Relaxed structures: InGa2Sb3

In InGa2Sb3, one In atom in 5 was replaced by Al or Sn. All runs used one cell of 30 atoms, in which the atoms and the lattice relaxed.

Al substituting for In in InGa2Sb3 (I-4m2), 1 in 5, relaxed in LDA (VASP):
{"group": "I-4", "cell": {"a": 9.741, "c": 18.585}, "sites": [["Al", "2a", 0, 0, 0], ["Ga", "4e", 0, 0, 0.3296], ["Ga", "8g", 0.0982, 0.7016, 0.1694], ["Ga", "8g", 0.0984, 0.7013, 0.8305], ["In", "8g", 0.1035, 0.7, 0.5002], ["Sb", "2d", 0, 0.5, 0.75], ["Sb", "4f", 0, 0.5, 0.0905], ["Sb", "8g", 0.0963, 0.1914, 0.9122], ["Sb", "8g", 0.0982, 0.2012, 0.5911], ["Sb", "8g", 0.1016, 0.2008, 0.2507]]}

Sn substituting for In in InGa2Sb3 (I-4m2), 1 in 5, relaxed in LDA (VASP):
{"group": "I-4", "cell": {"a": 9.809, "c": 18.722}, "sites": [["Ga", "4e", 0, 0, 0.3299], ["Ga", "8g", 0.0973, 0.6989, 0.1709], ["Ga", "8g", 0.102, 0.6997, 0.8292], ["In", "8g", 0.1005, 0.7012, 0.4986], ["Sb", "2d", 0, 0.5, 0.75], ["Sb", "4f", 0, 0.5, 0.0909], ["Sb", "8g", 0.0978, 0.2007, 0.5911], ["Sb", "8g", 0.1008, 0.1999, 0.2508], ["Sb", "8g", 0.1013, 0.2022, 0.9079], ["Sn", "2a", 0, 0, 0]]}
